Relaxed structures from a DFT study of interstitial H in BAs (F-43m)

They can include metastable forms, forms that only their symmetry keeps from distorting, and reference structures, such as a clean host or a free molecule. Many lattices were held, and may come from another functional.

A supercell with the defect (32 As, 32 B and 1 H atoms, charge -1), relaxed in r2SCAN:
65
Lattice="0 9.573 0 -9.573 0 0 0 0 9.573" pbc="T T T"
B -7.139 2.421 0.04
B -0.027 9.533 0.04
As -8.379 1.2 1.203
As -3.592 1.201 1.199
As -5.959 3.593 1.221
As -1.198 3.591 1.191
As -8.381 5.985 1.199
As -3.591 5.984 1.19
As -5.987 8.38 1.192
As -1.2 8.352 1.22
B -7.183 0.003 2.396
B -2.392 0.002 2.396
B -4.778 2.398 2.401
B -0.001 2.395 2.397
B -7.182 4.785 2.396
B -2.395 4.788 2.391
B -4.789 7.182 2.39
B -0.005 7.172 2.401
As -5.98 1.201 3.587
As -1.206 1.21 3.595
As -8.39 3.599 3.595
As -3.591 3.587 3.588
As -5.989 5.984 3.588
As -1.194 5.984 3.588
As -8.381 8.373 3.587
As -3.591 8.382 3.588
B -4.783 0.002 4.787
B -0.003 0.003 4.774
B -7.183 2.396 4.774
B -2.396 2.429 4.783
B -4.788 4.788 4.784
B -0.036 4.789 4.783
B -7.182 7.176 4.787
B -2.395 7.182 4.784
As -8.33 1.15 5.946
As -3.584 1.21 5.973
As -5.988 3.591 5.981
As -1.185 3.578 5.994
As -8.39 5.978 5.973
As -3.591 5.984 5.985
As -5.958 8.352 5.979
As -1.198 8.381 5.981
B -2.396 4.789 7.143
B -2.405 0.003 7.176
B -4.782 2.395 7.178
B -7.183 4.798 7.176
B -4.778 7.172 7.174
B -0.001 7.175 7.178
B -7.139 9.533 7.152
B -9.179 1.999 7.573
H -8.485 1.305 8.267
As -5.976 1.2 8.373
As -1.233 1.15 8.422
As -8.33 3.626 8.422
As -3.584 3.599 8.362
As -5.98 5.985 8.371
As -1.206 5.978 8.362
As -8.379 8.37 8.373
As -3.592 8.373 8.371
B -4.783 0.003 9.569
B -2.405 2.397 9.569
B -4.783 4.785 9.57
B -0.003 4.798 9.569
B -7.183 7.176 9.569
B -2.392 7.176 9.57

A supercell with the defect (108 As, 108 B and 1 H atoms, charge -1), relaxed in r2SCAN:
217
Lattice="0 14.3596 0 -14.3596 0 0 0 0 14.3596" pbc="T T T"
B -9.566 0.001 -0.001
B -4.786 0.001 -0.001
B -11.92 2.42 0.046
B -7.178 2.394 -0.001
B -9.567 4.789 0.004
B -11.966 7.18 -0.001
B -9.572 9.571 0
B 0 9.571 -0.001
B -11.967 11.96 -0.001
B -7.177 11.965 0
B -2.396 11.961 0.004
B -0.026 14.314 0.046
As -13.163 1.196 1.206
As -8.372 1.197 1.2
As -3.592 1.198 1.199
As -10.737 3.594 1.23
As -5.981 3.591 1.194
As -1.195 3.588 1.191
As -13.165 5.985 1.199
As -8.373 5.986 1.196
As -3.59 5.982 1.19
As -10.77 8.374 1.197
As -5.984 8.376 1.194
As -1.199 8.374 1.194
As -13.163 10.765 1.2
As -8.377 10.77 1.196
As -3.593 10.766 1.196
As -1.201 13.13 1.23
As -10.772 13.165 1.195
As -5.982 13.163 1.197
B -11.967 0.001 2.399
B -7.177 0 2.394
B -9.554 2.395 2.412
B -4.788 2.393 2.394
B 0.001 2.393 2.397
B -11.962 4.789 2.399
B -7.178 4.787 2.392
B -2.392 4.786 2.388
B -9.573 7.179 2.393
B -4.786 7.18 2.389
B 0.001 7.182 2.394
B -11.966 9.571 2.394
B -7.18 9.573 2.392
B -2.393 9.571 2.392
B -0.001 11.948 2.412
B -9.574 11.968 2.392
B -4.786 11.966 2.393
B -2.396 14.356 2.399
As -10.767 1.197 3.595
As -5.984 1.198 3.592
As -1.198 1.197 3.591
As -13.164 3.591 3.591
As -8.369 3.59 3.598
As -3.59 3.591 3.588
As -10.771 5.986 3.594
As -5.983 5.984 3.587
As -1.198 5.983 3.588
As -13.165 8.377 3.592
As -8.377 8.377 3.589
As -3.592 8.376 3.587
As -10.771 10.77 3.59
As -5.984 10.77 3.589
As -1.197 10.761 3.598
As -13.163 13.16 3.595
As -8.377 13.163 3.59
As -3.593 13.164 3.594
B -9.572 0 4.789
B -4.787 0.002 4.788
B 0 0.001 4.788
B -11.966 2.394 4.788
B -7.178 2.396 4.788
B -2.395 2.395 4.786
B -9.574 4.787 4.788
B -4.788 4.789 4.783
B -0.001 4.788 4.786
B -11.968 7.181 4.788
B -7.181 7.181 4.785
B -2.395 7.182 4.783
B -9.574 9.573 4.786
B -4.787 9.574 4.785
B -0.002 9.572 4.788
B -11.966 11.965 4.789
B -7.18 11.967 4.786
B -2.393 11.967 4.788
As -13.166 1.199 5.986
As -8.375 1.198 5.983
As -3.594 1.201 5.983
As -10.773 3.591 5.986
As -5.988 3.591 5.979
As -1.2 3.593 5.984
As -13.168 5.987 5.983
As -8.379 5.984 5.984
As -3.592 5.985 5.98
As -10.772 8.376 5.983
As -5.985 8.377 5.982
As -1.199 8.381 5.979
As -13.165 10.768 5.983
As -8.377 10.77 5.983
As -3.592 10.772 5.984
As -10.77 13.163 5.985
As -5.984 13.165 5.983
As -1.199 13.166 5.986
B -11.966 0.001 7.18
B -7.178 0.002 7.178
B -2.393 0.009 7.181
B -9.571 2.393 7.177
B -4.797 2.403 7.169
B -0.003 2.397 7.181
B -11.975 4.786 7.181
B -7.183 4.789 7.178
B -2.398 4.792 7.177
B -9.577 7.18 7.18
B -4.788 7.182 7.178
B -0.009 7.19 7.169
B -11.968 9.572 7.178
B -7.181 9.574 7.179
B -2.395 9.576 7.178
B -9.573 11.966 7.18
B -4.786 11.97 7.18
B 0.001 11.965 7.177
As -10.768 1.198 8.374
As -5.983 1.201 8.373
As -1.207 1.212 8.382
As -13.179 3.6 8.382
As -8.379 3.591 8.377
As -3.602 3.59 8.365
As -10.776 5.982 8.377
As -5.986 5.985 8.375
As -1.198 5.994 8.365
As -13.168 8.376 8.373
As -8.379 8.376 8.375
As -3.592 8.379 8.375
As -10.771 10.766 8.374
As -5.983 10.772 8.375
As -1.198 10.772 8.377
As -13.165 13.161 8.374
As -8.373 13.164 8.374
As -3.59 13.169 8.377
B -4.785 0.009 9.573
B -0.003 0.004 9.561
B -11.969 2.396 9.561
B -7.18 2.395 9.571
B -2.403 2.433 9.563
B -9.578 4.786 9.574
B -4.789 4.792 9.567
B -0.039 4.797 9.563
B -11.975 7.178 9.573
B -7.183 7.182 9.571
B -2.398 7.183 9.567
B -9.574 9.571 9.573
B -4.788 9.576 9.571
B -0.001 9.573 9.571
B -11.962 11.961 9.57
B -7.178 11.967 9.573
B -2.392 11.972 9.574
B -9.567 14.356 9.57
As -13.115 1.148 10.736
As -8.375 1.197 10.768
As -3.584 1.212 10.76
As -10.776 3.588 10.771
As -5.983 3.593 10.767
As -1.195 3.588 10.771
As -13.179 5.977 10.76
As -8.379 5.983 10.769
As -3.602 5.994 10.769
As -10.773 8.374 10.768
As -5.988 8.381 10.768
As -1.2 8.376 10.767
As -13.164 10.768 10.768
As -8.369 10.761 10.769
As -3.59 10.772 10.769
As -10.737 13.13 10.766
As -5.981 13.166 10.768
As -1.195 13.169 10.771
B -2.403 4.797 11.926
B -11.92 14.314 11.939
B -7.178 0.001 11.966
B -2.405 0.004 11.963
B -9.569 2.393 11.967
B -4.785 2.397 11.963
B -11.969 4.798 11.963
B -7.18 4.788 11.965
B -9.571 7.182 11.967
B -4.797 7.19 11.957
B -0.003 7.178 11.963
B -11.966 9.571 11.966
B -7.178 9.572 11.964
B -2.395 9.573 11.965
B -9.554 11.948 11.965
B -4.788 11.965 11.967
B 0.001 11.963 11.967
B -13.959 1.993 12.366
H -13.266 1.3 13.06
As -3.584 3.6 13.148
As -1.207 5.977 13.148
As -1.231 1.148 13.212
As -10.761 1.196 13.164
As -5.981 1.199 13.161
As -13.115 3.624 13.212
As -8.375 3.591 13.163
As -10.768 5.985 13.161
As -5.983 5.987 13.159
As -13.166 8.374 13.161
As -8.375 8.377 13.162
As -3.594 8.376 13.159
As -10.767 10.765 13.163
As -5.984 10.768 13.162
As -1.198 10.768 13.163
As -13.163 13.154 13.164
As -8.372 13.16 13.163
As -3.592 13.161 13.161
B -2.405 2.396 14.356
B -4.785 4.786 14.351
B -0.003 4.798 14.356
B -7.178 7.181 14.358
B -2.393 7.178 14.351
B -4.787 9.572 14.358

A supercell with the defect (32 As, 32 B and 1 H atoms, charge -1), relaxed in HSE06 with r2SCAN's correction to the forces for the k-mesh:
65
Lattice="0 9.5368 0 -9.5368 0 0 0 0 9.5368" pbc="T T T"
B -7.113 2.413 0.038
B -0.027 9.5 0.037
As -8.35 1.196 1.198
As -3.58 1.197 1.195
As -5.938 3.58 1.217
As -1.195 3.578 1.188
As -8.351 5.963 1.195
As -3.579 5.962 1.186
As -5.967 8.349 1.188
As -1.197 8.32 1.217
B -7.156 0.006 2.385
B -2.383 0.005 2.385
B -4.76 2.39 2.391
B -0.002 2.388 2.387
B -7.155 4.77 2.385
B -2.387 4.773 2.38
B -0.004 7.147 2.39
B -4.771 7.158 2.379
As -5.96 1.196 3.574
As -1.204 1.206 3.582
As -8.36 3.587 3.582
As -3.579 3.575 3.575
As -5.968 5.962 3.575
As -1.192 5.962 3.575
As -8.351 8.342 3.574
As -3.579 8.351 3.575
B -4.766 0.004 4.767
B -0.005 0.005 4.755
B -7.155 2.391 4.755
B -2.388 2.421 4.763
B -4.77 4.773 4.764
B -0.035 4.774 4.763
B -7.155 7.152 4.767
B -2.387 7.157 4.764
As -8.3 1.146 5.924
As -3.573 1.206 5.951
As -5.967 3.578 5.959
As -1.181 3.563 5.974
As -8.36 5.955 5.95
As -3.579 5.961 5.962
As -5.938 8.32 5.957
As -1.195 8.349 5.959
B -2.396 0.005 7.146
B -4.765 2.388 7.149
B -7.155 4.782 7.146
B -2.388 4.774 7.116
B -4.76 7.146 7.147
B -0.002 7.15 7.149
B -7.113 9.499 7.124
B -9.138 1.988 7.549
H -8.444 1.291 8.246
As -5.957 1.195 8.342
As -3.573 3.586 8.331
As -5.96 5.963 8.341
As -1.204 5.955 8.331
As -8.35 8.339 8.341
As -3.58 8.342 8.34
As -1.23 1.146 8.391
As -8.3 3.613 8.391
B -4.765 0.006 9.531
B -2.396 2.391 9.532
B -4.766 4.769 9.533
B -0.005 4.782 9.532
B -7.156 7.152 9.531
B -2.383 7.152 9.532

A supercell with the defect (32 As, 32 B and 1 H atoms, charge -1), relaxed in PBEsol with r2SCAN's correction to the forces for the k-mesh:
65
Lattice="0 9.5552 0 -9.5552 0 0 0 0 9.5552" pbc="T T T"
B -7.132 2.414 0.033
B -0.023 9.521 0.034
As -8.366 1.199 1.198
As -3.588 1.198 1.198
As -5.951 3.584 1.218
As -1.197 3.585 1.19
As -8.366 5.975 1.198
As -3.586 5.973 1.19
As -1.198 8.337 1.218
As -5.978 8.365 1.19
B -7.17 0.006 2.389
B -2.388 0.004 2.389
B -4.768 2.395 2.396
B -0.001 2.393 2.391
B -7.168 4.779 2.389
B -2.39 4.781 2.387
B -4.78 7.171 2.384
B -0.003 7.159 2.397
As -5.97 1.198 3.58
As -1.206 1.207 3.587
As -8.375 3.593 3.588
As -3.583 3.58 3.586
As -5.978 5.973 3.583
As -1.192 5.969 3.587
As -8.366 8.357 3.58
As -3.586 8.366 3.583
B -4.775 0.003 4.777
B -0.004 0.003 4.76
B -7.167 2.395 4.761
B -2.388 2.421 4.777
B -4.778 4.781 4.775
B -0.031 4.777 4.779
B -7.168 7.166 4.777
B -2.39 7.169 4.774
As -8.318 1.148 5.929
As -3.581 1.207 5.963
As -5.978 3.584 5.971
As -1.171 3.554 6.001
As -8.375 5.968 5.963
As -3.583 5.97 5.976
As -5.951 8.337 5.971
As -1.197 8.365 5.97
B -2.388 4.779 7.134
B -7.132 9.523 7.142
B -2.403 0.004 7.16
B -4.774 2.392 7.163
B -7.167 4.794 7.161
B -4.768 7.159 7.161
B -0.001 7.165 7.163
B -9.184 2.021 7.535
H -8.467 1.307 8.248
As -3.581 3.593 8.349
As -1.206 5.968 8.349
As -1.237 1.149 8.406
As -5.971 1.198 8.357
As -8.318 3.626 8.407
As -5.97 5.975 8.358
As -8.366 8.357 8.357
As -3.588 8.358 8.358
B -4.775 0.006 9.549
B -7.17 7.166 9.549
B -2.403 2.395 9.552
B -4.775 4.778 9.552
B -0.005 4.796 9.552
B -2.388 7.166 9.552
